Ga7YP8 (P3m1)

Ga7YP8 was derived from Ga7AlN8 (P3m1; itself made from GaN by substitution) by replacing N by P, then replacing Al by Y.

VASP relaxed the cell in PBEsol, with PBE PAW potentials (P, Ga_d, Y_sv), a 450 eV cutoff, Gaussian smearing of 0.02 eV. That geometry also served for the hybrid HSE06@PBE (GPAW). A copy was also relaxed with the machine-learned potential MACE-MPA-0.

Computing times, on virtual CPUs of a shared server
Method | k-points | One run
PBEsol (VASP) | 8×8×1 | not given
r2SCAN (GPAW) | 8×8×1 | 19 min on 8 CPUs
HSE06@PBE (GPAW) | 4×4×1 | 73 s on 4 CPUs
MACE-MPA-0 | n/a | under 1 s on 1 CPU
One run is the wall time to compute the 16-atom cell from scratch, at fixed geometry with those k-points, plus any analysis of its bands, orbitals and charges, which differs between methods.

A machine-learned potential finds that this structure, once disturbed, distorts and gains at least 28 meV per atom. The formation energy's elemental references include orthorhombic P. In PBEsol, the conduction edge lies off the points of symmetry and was only roughly located, which at times puts the electron mass 10% or more off.

The crystal is trigonal (P3m1). Its primitive cell in POSCAR format:
Ga7YP8
1.0
-1.9361 -3.3535 0
3.8723 0 0
0 0 26.0968
P Y Ga
8 1 7
Direct
0.6667 0.3333 0.2297
0.3333 0.6667 0.1078
0.6667 0.3333 0.4706
0.3333 0.6667 0.3501
0.6667 0.3333 0.7117
0.3333 0.6667 0.5912
0.6667 0.3333 0.9517
0.3333 0.6667 0.8324
0.3333 0.6667 0.0022
0.6667 0.3333 0.1389
0.3333 0.6667 0.2593
0.6667 0.3333 0.3798
0.3333 0.6667 0.5004
0.6667 0.3333 0.6209
0.3333 0.6667 0.7415
0.6667 0.3333 0.8618

At 0 K, MACE-MPA-0 finds a vibration that is very soft or unstable.

Property | PBEsol | HSE06@PBE | MACE-MPA-0
Band gap (eV) | 0.84 | 1.65 | n/a
Formation energy (eV/atom) | −0.427 | n/a | −0.468
Volume per atom (Å³) | 21.18 | n/a | 22.08
Harmonic-mean electron mass (m_e) | 0.624 | n/a | n/a

In PBEsol the gap is indirect; the valence edge is mainly P p. RPBE in the program GPAW disagrees on the harmonic-mean electron mass, giving 0.145 m_e.